Relaxed structures: W2Ti2Mo4Se15S

A second S atom was put on Se sites at different distances from the first, in S-doped WTiMo2Se8. All runs used one cell of 24 atoms, in which the atoms and the lattice relaxed.

W2Ti2Mo4Se15S (P1), relaxed in r2SCAN+D3(BJ):
24
Lattice="-0.0002 -6.6456 0 1.2024 3.3228 -5.6669 11.9531 -1.6611 5.5038" pbc="T T T"
Mo 4.129 -1.661 -4.05
Mo 4.133 1.662 -4.05
Se 2.32 -3.326 -3.45
Se 2.32 0.003 -3.45
Se 5.544 -3.322 -2.765
Se 5.543 -0.001 -2.766
W 3.532 -3.322 -1.23
W 3.533 -0.001 -1.23
Se 1.724 -4.984 -0.619
Se 1.721 -1.661 -0.617
Se 8.201 -3.323 -0.221
Se 8.168 0 -0.229
Se 4.936 -4.983 0.064
Se 4.938 -1.662 0.063
S 11.307 0 0.437
Se 11.477 -3.323 0.477
Ti 9.667 -4.997 0.964
Ti 9.667 -1.648 0.964
Se 7.661 -4.983 2.628
Se 7.66 -1.662 2.628
Se 10.814 -4.983 3.3
Se 10.814 -1.662 3.3
Mo 9.025 -6.645 3.94
Mo 9.03 -3.323 3.955

W2Ti2Mo4Se15S (P1), relaxed in rVV10:
24
Lattice="-0.0002 -6.751 0 1.2213 3.3755 -5.7567 12.0583 -1.6874 5.5737" pbc="T T T"
Mo 4.174 -1.688 -4.119
Mo 4.177 1.688 -4.119
Se 2.329 -3.378 -3.513
Se 2.33 0.004 -3.513
Se 5.618 -3.374 -2.814
Se 5.617 0 -2.816
W 3.567 -3.374 -1.257
W 3.568 -0.001 -1.256
Se 1.724 -5.063 -0.636
Se 1.72 -1.687 -0.633
Se 8.27 -3.376 -0.233
Se 8.232 0 -0.243
Se 5 -5.062 0.06
Se 5.001 -1.688 0.06
S 11.412 0 0.433
Se 11.594 -3.375 0.475
Ti 9.759 -5.078 0.977
Ti 9.758 -1.673 0.977
Se 7.714 -5.062 2.653
Se 7.713 -1.689 2.652
Se 10.93 -5.062 3.341
Se 10.93 -1.689 3.341
Mo 9.106 -6.751 3.984
Mo 9.109 -3.375 4.002

WTiMo2Se7S (P1), close pair, relaxed in r2SCAN+D3(BJ):
24
Lattice="-0.0002 -6.6297 0 1.2021 3.3149 -5.6555 11.9029 -1.6571 5.4831" pbc="T T T"
Mo 4.126 -1.656 -4.042
Mo 4.128 1.657 -4.042
Se 2.314 -3.317 -3.445
Se 2.313 0.003 -3.446
Se 5.54 -3.314 -2.759
Se 5.541 0 -2.757
W 3.528 -3.314 -1.227
W 3.527 0 -1.228
Se 1.716 -4.971 -0.619
Se 1.714 -1.657 -0.617
Se 8.137 -3.315 -0.232
S 8.27 0 -0.21
Se 4.935 -4.974 0.064
Se 4.936 -1.655 0.064
S 11.284 0 0.431
Se 11.415 -3.315 0.465
Ti 9.601 -5 0.937
Ti 9.601 -1.63 0.937
Se 7.598 -4.97 2.611
Se 7.599 -1.659 2.611
Se 10.751 -4.971 3.28
Se 10.751 -1.66 3.28
Mo 8.967 -6.63 3.924
Mo 8.961 -3.315 3.95

WTiMo2Se7S (P1), close pair, relaxed in rVV10:
24
Lattice="-0.0002 -6.7341 0 1.2211 3.3671 -5.7443 12.0106 -1.6831 5.5521" pbc="T T T"
Mo 4.171 -1.682 -4.111
Mo 4.174 1.683 -4.111
Se 2.324 -3.369 -3.507
Se 2.323 0.003 -3.508
Se 5.614 -3.366 -2.807
Se 5.616 0 -2.804
W 3.564 -3.366 -1.252
W 3.562 0 -1.254
Se 1.717 -5.049 -0.635
Se 1.714 -1.683 -0.633
Se 8.206 -3.367 -0.245
S 8.346 0 -0.221
Se 5 -5.052 0.061
Se 5.001 -1.681 0.061
S 11.395 0 0.428
Se 11.533 -3.367 0.463
Ti 9.691 -5.082 0.947
Ti 9.691 -1.652 0.947
Se 7.653 -5.048 2.636
Se 7.653 -1.687 2.636
Se 10.867 -5.048 3.318
Se 10.867 -1.687 3.318
Mo 9.05 -6.734 3.968
Mo 9.043 -3.367 4

WTiMo2Se7S (P1), middle pair, relaxed in r2SCAN+D3(BJ):
24
Lattice="0.0123 -6.6271 0.0025 1.1875 3.3135 -5.6524 11.9372 -1.6804 5.5033" pbc="T T T"
Mo 4.095 -1.657 -4.023
Mo 4.091 1.62 -4.023
Se 2.288 -3.338 -3.437
S 2.44 -0.02 -3.397
Se 5.515 -3.328 -2.756
Se 5.545 -0.016 -2.748
W 3.505 -3.33 -1.223
W 3.505 -0.019 -1.244
Se 1.7 -4.992 -0.612
Se 1.69 -1.676 -0.61
Se 8.19 -3.323 -0.212
Se 8.153 -0.008 -0.221
Se 4.913 -4.986 0.069
Se 4.908 -1.67 0.068
S 11.297 -0.003 0.443
Se 11.476 -3.313 0.488
Ti 9.667 -4.987 0.968
Ti 9.658 -1.65 0.968
Se 7.661 -4.979 2.63
Se 7.652 -1.666 2.625
Se 10.816 -4.973 3.301
Se 10.816 -1.661 3.294
Mo 9.033 -6.637 3.94
Mo 9.03 -3.315 3.951

WTiMo2Se7S (P1), middle pair, relaxed in rVV10:
24
Lattice="0.0157 -6.7313 0.0033 1.2021 3.3656 -5.7419 12.05 -1.7134 5.5794" pbc="T T T"
Mo 4.138 -1.686 -4.087
Mo 4.133 1.64 -4.088
Se 2.298 -3.395 -3.496
S 2.459 -0.025 -3.452
Se 5.589 -3.384 -2.801
Se 5.62 -0.019 -2.792
W 3.539 -0.023 -1.268
W 3.541 -3.386 -1.245
Se 1.703 -5.075 -0.623
Se 1.69 -1.707 -0.621
Se 8.262 -3.379 -0.222
Se 8.219 -0.011 -0.232
Se 4.979 -5.068 0.07
Se 4.972 -1.699 0.069
S 11.405 -0.005 0.441
Se 11.6 -3.367 0.489
Ti 9.765 -5.069 0.983
Ti 9.754 -1.677 0.984
Se 7.722 -5.061 2.659
Se 7.71 -1.696 2.653
Se 10.937 -5.053 3.343
Se 10.939 -1.689 3.336
Mo 9.124 -6.746 3.988
Mo 9.117 -3.369 4.001

WTiMo2Se7S (P1), far pair, relaxed in r2SCAN+D3(BJ):
24
Lattice="-0.0013 -6.6297 0.0008 1.1978 3.3158 -5.6519 11.9289 -1.6557 5.4949" pbc="T T T"
Mo 4.126 -1.655 -4.035
Mo 4.133 1.659 -4.034
Se 2.316 -3.316 -3.439
Se 2.315 0.006 -3.438
Se 5.547 -3.31 -2.754
Se 5.547 -0.002 -2.755
W 3.533 -3.313 -1.223
W 3.535 0.001 -1.223
Se 1.722 -4.971 -0.615
Se 1.72 -1.655 -0.611
Se 8.161 -3.312 -0.226
Se 8.127 0.001 -0.234
Se 4.94 -4.97 0.072
Se 4.941 -1.657 0.068
S 11.256 0.001 0.433
Se 11.423 -3.313 0.474
Ti 9.607 -4.987 1
Ti 9.622 -1.644 0.961
S 7.76 -4.97 2.637
Se 7.625 -1.657 2.629
Se 10.825 -4.972 3.294
Se 10.754 -1.66 3.308
Mo 8.985 -6.576 3.91
Mo 8.986 -3.366 3.926

WTiMo2Se7S (P1), far pair, relaxed in rVV10:
24
Lattice="-0.0016 -6.7339 0.0009 1.2164 3.368 -5.7414 12.0345 -1.6814 5.5653" pbc="T T T"
Mo 4.17 -1.681 -4.103
Mo 4.178 1.685 -4.102
Se 2.325 -3.368 -3.501
Se 2.323 0.007 -3.5
Se 5.621 -3.361 -2.801
Se 5.621 -0.002 -2.803
W 3.568 -3.365 -1.248
W 3.571 0.002 -1.248
Se 1.722 -5.049 -0.629
Se 1.72 -1.68 -0.625
Se 8.191 0.001 -0.25
Se 8.231 -3.363 -0.241
Se 5.003 -5.048 0.07
Se 5.005 -1.683 0.066
S 11.356 0.003 0.427
Se 11.536 -3.366 0.47
Ti 9.691 -5.067 1.021
Ti 9.713 -1.667 0.976
S 7.821 -5.047 2.664
Se 7.677 -1.684 2.653
Se 10.947 -5.049 3.337
Se 10.869 -1.686 3.348
Mo 9.067 -6.677 3.947
Mo 9.066 -3.422 3.967
